Relaxed structures: MgHgZn2S4

In MgHgZn2S4, a fraction x of the Zn atoms was replaced by Cd. Every composition used one cell of 16 atoms with 4 of these sites, and the atoms and the lattice relaxed.

MgHgZn2S4 (Cm), relaxed in HSE06 (VASP):
{"group": "Cm", "cell": {"a": 6.857, "b": 3.959, "c": 13.201, "beta": 99.97}, "sites": [["Hg", "2a", 0.4162, 0, 0.2485], ["Mg", "2a", 0.4972, 0.5, 0.9915], ["S", "2a", 0.0218, 0.5, 0.5658], ["S", "2a", 0.1099, 0, 0.33], ["S", "2a", 0.3514, 0, 0.0539], ["S", "2a", 0.4346, 0.5, 0.8031], ["Zn", "2a", 0.0822, 0.5, 0.7463], ["Zn", "2a", 0.1699, 0, 0.5105]]}

MgHgZn2S4 (started in Cm), relaxed in PBEsol (GPAW) (doubtful: it relaxed to a cell whose proportions differ from the given one's by over 8%):
{"group": "R3m", "cell": {"a": 3.921, "c": 38.789}, "sites": [["Hg", "3a", 0, 0, 0.4162], ["Mg", "3a", 0, 0, 0.9967], ["S", "3a", 0, 0, 0.1108], ["S", "3a", 0, 0, 0.3516], ["S", "3a", 0, 0, 0.5219], ["S", "3a", 0, 0, 0.9335], ["Zn", "3a", 0, 0, 0.1706], ["Zn", "3a", 0, 0, 0.5817]]}

MgHgZn2S4 (Cm), relaxed in r2SCAN (VASP):
{"group": "Cm", "cell": {"a": 6.823, "b": 3.939, "c": 13.194, "beta": 99.92}, "sites": [["Hg", "2a", 0.0846, 0.5, 0.7522], ["Mg", "2a", 0.0037, 0, 0.0096], ["S", "2a", 0.0658, 0, 0.1979], ["S", "2a", 0.1494, 0.5, 0.9466], ["S", "2a", 0.3895, 0.5, 0.6674], ["S", "2a", 0.4772, 0, 0.4337], ["Zn", "2a", 0.3286, 0.5, 0.4884], ["Zn", "2a", 0.4179, 0, 0.2545]]}

MgHgZnCdS4 (Pm), relaxed in HSE06 (VASP):
{"group": "Pm", "cell": {"a": 7.035, "b": 4.039, "c": 13.406, "beta": 100.3}, "sites": [["Cd", "1a", 0.4132, 0, 0.2505], ["Cd", "1a", 0.8341, 0, 0.4927], ["Hg", "1a", 0.5781, 0, 0.7483], ["Hg", "1b", 0.0885, 0.5, 0.7592], ["Mg", "1a", 0.9976, 0, 0.0032], ["Mg", "1b", 0.507, 0.5, 0.0032], ["S", "1a", 0.0473, 0, 0.1891], ["S", "1a", 0.4651, 0, 0.4433], ["S", "1a", 0.6474, 0, 0.9425], ["S", "1a", 0.8961, 0, 0.6853], ["S", "1b", 0.1537, 0.5, 0.9516], ["S", "1b", 0.3847, 0.5, 0.6741], ["S", "1b", 0.5811, 0.5, 0.1888], ["S", "1b", 0.9928, 0.5, 0.4262], ["Zn", "1b", 0.3274, 0.5, 0.4948], ["Zn", "1b", 0.9195, 0.5, 0.2476]]}

MgHgZnCdS4 (Pm), relaxed in PBEsol (GPAW) (doubtful: it relaxed to a cell whose proportions differ from the given one's by over 8%):
{"group": "Pm", "cell": {"a": 6.979, "b": 4.004, "c": 13.305, "beta": 100.3}, "sites": [["Cd", "1a", 0.4132, 0, 0.2513], ["Cd", "1a", 0.8329, 0, 0.4914], ["Hg", "1a", 0.5778, 0, 0.7472], ["Hg", "1b", 0.0889, 0.5, 0.7592], ["Mg", "1a", 0.9977, 0, 0.0041], ["Mg", "1b", 0.5081, 0.5, 0.0043], ["S", "1a", 0.0476, 0, 0.1913], ["S", "1a", 0.4645, 0, 0.4435], ["S", "1a", 0.6473, 0, 0.9415], ["S", "1a", 0.8956, 0, 0.6832], ["S", "1b", 0.1543, 0.5, 0.9516], ["S", "1b", 0.3831, 0.5, 0.6718], ["S", "1b", 0.5827, 0.5, 0.1913], ["S", "1b", 0.9929, 0.5, 0.4264], ["Zn", "1b", 0.3267, 0.5, 0.4936], ["Zn", "1b", 0.9203, 0.5, 0.2489]]}

MgHgZnCdS4 (Pm), relaxed in r2SCAN (VASP):
{"group": "Pm", "cell": {"a": 7.022, "b": 4.024, "c": 13.4, "beta": 100.33}, "sites": [["Cd", "1a", 0.4139, 0, 0.251], ["Cd", "1a", 0.832, 0, 0.4917], ["Hg", "1a", 0.5779, 0, 0.7475], ["Hg", "1b", 0.0897, 0.5, 0.7611], ["Mg", "1a", 0.9978, 0, 0.0039], ["Mg", "1b", 0.5088, 0.5, 0.0038], ["S", "1a", 0.0471, 0, 0.1895], ["S", "1a", 0.4624, 0, 0.4437], ["S", "1a", 0.6481, 0, 0.9424], ["S", "1a", 0.8962, 0, 0.6842], ["S", "1b", 0.1554, 0.5, 0.9533], ["S", "1b", 0.3822, 0.5, 0.672], ["S", "1b", 0.5838, 0.5, 0.1894], ["S", "1b", 0.9925, 0.5, 0.4251], ["Zn", "1b", 0.3246, 0.5, 0.4942], ["Zn", "1b", 0.921, 0.5, 0.2478]]}

Mg2Hg2ZnCd3S8 (Pm), relaxed in PBEsol (GPAW) (doubtful: it relaxed to a cell whose proportions differ from the given one's by over 8%):
{"group": "Pm", "cell": {"a": 7.044, "b": 4.055, "c": 13.422, "beta": 100.13}, "sites": [["Cd", "1a", 0.414, 0, 0.2537], ["Cd", "1a", 0.8303, 0, 0.4967], ["Cd", "1b", 0.9202, 0.5, 0.2487], ["Hg", "1a", 0.5783, 0, 0.7523], ["Hg", "1b", 0.0906, 0.5, 0.7524], ["Mg", "1a", 0.9991, 0, 0.9955], ["Mg", "1b", 0.5013, 0.5, 0.0024], ["S", "1a", 0.0613, 0, 0.1804], ["S", "1a", 0.4641, 0, 0.4447], ["S", "1a", 0.6463, 0, 0.9443], ["S", "1a", 0.894, 0, 0.6867], ["S", "1b", 0.1517, 0.5, 0.9444], ["S", "1b", 0.3923, 0.5, 0.6743], ["S", "1b", 0.5625, 0.5, 0.1879], ["S", "1b", 0.9966, 0.5, 0.4389], ["Zn", "1b", 0.3309, 0.5, 0.4973]]}

Mg2Hg2ZnCd3S8 (Pm), relaxed in r2SCAN (VASP):
{"group": "Pm", "cell": {"a": 7.088, "b": 4.079, "c": 13.535, "beta": 100.11}, "sites": [["Cd", "1a", 0.4135, 0, 0.2532], ["Cd", "1a", 0.8312, 0, 0.498], ["Cd", "1b", 0.9198, 0.5, 0.2482], ["Hg", "1a", 0.5778, 0, 0.7535], ["Hg", "1b", 0.0921, 0.5, 0.7533], ["Mg", "1a", 0.999, 0, 0.9952], ["Mg", "1b", 0.5006, 0.5, 0.0018], ["S", "1a", 0.0604, 0, 0.1783], ["S", "1a", 0.4636, 0, 0.4446], ["S", "1a", 0.6465, 0, 0.9453], ["S", "1a", 0.8943, 0, 0.6881], ["S", "1b", 0.1517, 0.5, 0.9452], ["S", "1b", 0.3925, 0.5, 0.6741], ["S", "1b", 0.5616, 0.5, 0.1856], ["S", "1b", 0.9979, 0.5, 0.4387], ["Zn", "1b", 0.3312, 0.5, 0.4974]]}

MgHgCd2S4 (Cm), relaxed in HSE06 (VASP):
{"group": "Cm", "cell": {"a": 7.17, "b": 4.139, "c": 13.653, "beta": 100.08}, "sites": [["Cd", "2a", 0.3333, 0.5, 0.4991], ["Cd", "2a", 0.415, 0, 0.2449], ["Hg", "2a", 0.0853, 0.5, 0.7568], ["Mg", "2a", 0.4993, 0.5, 0.9981], ["S", "2a", 0.0601, 0, 0.1802], ["S", "2a", 0.1491, 0.5, 0.9473], ["S", "2a", 0.3963, 0.5, 0.6892], ["S", "2a", 0.4784, 0, 0.4347]]}

MgHgCd2S4 (Cm), relaxed in PBEsol (GPAW) (doubtful: it relaxed to a cell whose proportions differ from the given one's by over 8%):
{"group": "Cm", "cell": {"a": 7.114, "b": 4.108, "c": 13.525, "beta": 100.1}, "sites": [["Cd", "2a", 0.0848, 0.5, 0.7542], ["Cd", "2a", 0.1674, 0, 0.5021], ["Hg", "2a", 0.4146, 0, 0.2441], ["Mg", "2a", 0.0005, 0, 0.0014], ["S", "2a", 0.0217, 0.5, 0.5649], ["S", "2a", 0.1041, 0, 0.3126], ["S", "2a", 0.351, 0, 0.0528], ["S", "2a", 0.4392, 0.5, 0.8175]]}

MgHgCd2S4 (Cm), relaxed in r2SCAN (VASP):
{"group": "Cm", "cell": {"a": 7.161, "b": 4.135, "c": 13.659, "beta": 100.07}, "sites": [["Cd", "2a", 0.085, 0.5, 0.7549], ["Cd", "2a", 0.167, 0, 0.5012], ["Hg", "2a", 0.4141, 0, 0.2427], ["Mg", "2a", 0.0007, 0, 0.0018], ["S", "2a", 0.0218, 0.5, 0.5655], ["S", "2a", 0.1038, 0, 0.3116], ["S", "2a", 0.3508, 0, 0.052], ["S", "2a", 0.44, 0.5, 0.8199]]}
